Relaxed structures: CaCuSnO4

Hydrostatic pressure was applied to CaCuSnO4. The atoms and the lattice relaxed at each pressure.

CaCuSnO4 (I4mm), at 1.5 GPa, relaxed in PBEsol (GPAW):
{"group": "I4mm", "cell": {"a": 3.756, "c": 11.43}, "sites": [["Ca", "2a", 0, 0, 0.6469], ["Cu", "2a", 0, 0, 0.0026], ["O", "4b", 0, 0.5, 0.2621], ["O", "4b", 0, 0.5, 0.4904], ["Sn", "2a", 0, 0, 0.3456]]}

CaCuSnO4 (I4mm), at 3 GPa, relaxed in PBEsol (GPAW):
{"group": "I4mm", "cell": {"a": 3.748, "c": 11.364}, "sites": [["Ca", "2a", 0, 0, 0.6465], ["Cu", "2a", 0, 0, 0.0033], ["O", "4b", 0, 0.5, 0.2618], ["O", "4b", 0, 0.5, 0.4905], ["Sn", "2a", 0, 0, 0.3456]]}

CaCuSnO4 (I4mm), at 6 GPa, relaxed in PBEsol (GPAW):
{"group": "I4mm", "cell": {"a": 3.731, "c": 11.242}, "sites": [["Ca", "2a", 0, 0, 0.6457], ["Cu", "2a", 0, 0, 0.0047], ["O", "4b", 0, 0.5, 0.2612], ["O", "4b", 0, 0.5, 0.4908], ["Sn", "2a", 0, 0, 0.3457]]}
